Computed properties of NbFeIrNi (Pmmm)

The starting structure is a calculated one from the Alexandria database (agm005185487).

We optimised the atoms and lattice with plane-wave PBEsol in VASP, keeping the symmetry. We then ran SCAN+rVV10 (VASP) on the result. For comparison we relaxed it with the machine-learned potential PET-OMat-S.

Computing times, on virtual CPUs of a shared AMD EPYC server
Method | k-points | One run
PBEsol (VASP) | 10×10×10 | not given
SCAN+rVV10 (VASP) | 10×10×10 | not given
TPSS (Quantum ESPRESSO) | 10×10×10 | 7.2 min on 16 CPUs
PET-OMat-S | n/a | under 1 s on 1 CPU
PBEsol+DMFT (w2dynamics) | 12×12×12 | not given
One run is the wall time to compute the 4-atom cell from scratch, at fixed geometry with those k-points, plus any analysis of its bands, orbitals and charges, which differs between methods. DMFT's k-points and times are for primitive cells, which can have fewer atoms, and one run covers its bands and all the iterations of its loop.

The anisotropy is the energy with the spins across an axis, as a mean over such directions, less that with them along it. Here that axis is the orthorhombic axis of 3.78 Å. It is the spin-orbit part alone, with no dipolar or shape energy, for a perfectly ordered crystal at 0 K, from the magnetic force theorem on a finer k-mesh than the one listed (in the first method, 18×17×17). In tests on 17 metals, PBEsol gave the measured sign for 16, but came within a factor of two for only 10. SCAN+rVV10 is the meta-GGA SCAN with nonlocal correlation for dispersion forces. Bulk NbFeIrNi was computed with parallel spins. At its relaxed geometry under PBEsol, the lower of two antiparallel starts ends about 55 meV per magnetic atom higher, and no other order was tried.

data_NbFeIrNi
_symmetry_space_group_name_H-M 'Pmmm'
_symmetry_Int_Tables_number 47
_cell_length_a 3.691
_cell_length_b 3.722
_cell_length_c 3.779
_cell_angle_alpha 90
_cell_angle_beta 90
_cell_angle_gamma 90
loop_
_atom_site_label
_atom_site_fract_x
_atom_site_fract_y
_atom_site_fract_z
Fe1 0.5 0.5 0
Ni1 0.5 0 0.5
Nb1 0 0 0
Ir1 0 0.5 0.5

Property | PBEsol | PET-OMat-S | SCAN+rVV10
Formation energy (eV/atom) | −0.351 | −0.309 | n/a
Spin moment per atom (μB) | 0.39 | n/a | 0.44
Volume per atom (Å³) | 12.97 | 13.56 | n/a
Magnetocrystalline anisotropy (positive for an easy axis), in meV/atom | 0.059 | n/a | n/a

It has no band gap in PBEsol. Dynamical mean-field theory (PBEsol+DMFT in w2dynamics; U = 6.6 eV and J = 0.82 eV on Fe d; U = 3 eV and J = 0.48 eV on Nb d; U = 8.5 eV and J = 0.93 eV on Ni d) describes the paramagnet at 600 K. Such results depend on U and J. The paramagnet is a metal whose quasiparticles are damped, so its mass enhancement is rough. It has a mass enhancement of 2.1 and unscreened d moments of up to 1.0 μB.

At 0 K, PET-OMat-S finds no imaginary vibration in a supercell of 32 atoms.